Crystal record: Sc2PAlO6 (R3)

Sc2PAlO6 was modelled from Sc2VAlO6 (R3) by replacing V by P.

How was it computed?
We optimised the atoms and lattice with plane-wave r2SCAN in VASP, keeping the symmetry. We then ran the hybrid HSE06 (VASP) on the result. For comparison we relaxed it with PBEsol (VASP).

Computing times, on virtual CPUs of a shared Intel Xeon server
Method | k-points | One run
r2SCAN (VASP) | 8×8×8 | not given
r2SCAN (GPAW) | 8×8×8 | 12 min on 8 CPUs
PBEsol (VASP) | 8×8×8 | not given
mBEEF (VASP) | 8×8×8 | not given
HSE06 (VASP) | 4×4×4 | not given
HSE06+BSE (VASP) | 6×6×6 | not given
One run is the wall time to compute the 10-atom cell from scratch, at fixed geometry with those k-points, plus any analysis of its bands, orbitals and charges, which differs between methods. The time of a method with +BSE in its name includes its semilocal bands and screening, but not the run whose gap it borrows.

The formation energy's elemental references include orthorhombic P.

What does the calculation predict?
Band gap (eV): r2SCAN gives 3.06, HSE06 gives 4.19, PBEsol gives 2.72
Formation energy (eV/atom): r2SCAN gives −3.041, PBEsol gives −2.872
Volume per atom (Å³): r2SCAN gives 11.27, PBEsol gives 11.18

In r2SCAN the gap is indirect; the conduction edge is mainly Sc d. Excitons were added by the Bethe-Salpeter equation (HSE06+BSE, in VASP), on r2SCAN bands moved rigidly to the gap of HSE06. In tests, such excitons' binding energies lay 10 to 90% above those of published calculations. The ions are held still. In a polar crystal their screening weakens the real binding, at times severalfold if it is well under 1 eV. The equation's k-mesh and limited bands can put its refractive index 5% off, or 10% near the absorption edge. HSE06's gap is often 1 to 3 eV too narrow in a wide-gap crystal, and about 1 eV in a thin film, which puts the excitons too low by as much, and an index up to 15% too high. In HSE06+BSE, the lowest direct exciton's binding energy is 1.06 eV, the lowest bright exciton's energy is 3.28 eV and the mean refractive index at 589 nm is 2.08. The binding energy counts from the smallest direct gap, and that exciton is bright.

What is known of its stability?
At 0 K, the machine-learned potential SevenNet-l3i5 finds no imaginary vibration in a supercell of 80 atoms.

Where are the atoms?
The crystal is trigonal (R3). Its primitive cell in JSON:
{"lattice_angstrom": [[2.5429, 1.4681, 5.0315], [-2.5429, 1.4681, 5.0315], [0.0, -2.9363, 5.0315]], "species": ["O", "O", "O", "O", "O", "O", "Al", "Sc", "Sc", "P"], "fractional": [[0.0334, 0.4229, 0.7641], [0.4229, 0.7641, 0.0334], [0.7641, 0.0334, 0.4229], [0.9452, 0.5471, 0.1705], [0.5471, 0.1705, 0.9452], [0.1705, 0.9452, 0.5471], [0.7991, 0.7991, 0.7991], [0.0029, 0.0029, 0.0029], [0.4506, 0.4506, 0.4506], [0.2596, 0.2596, 0.2596]]}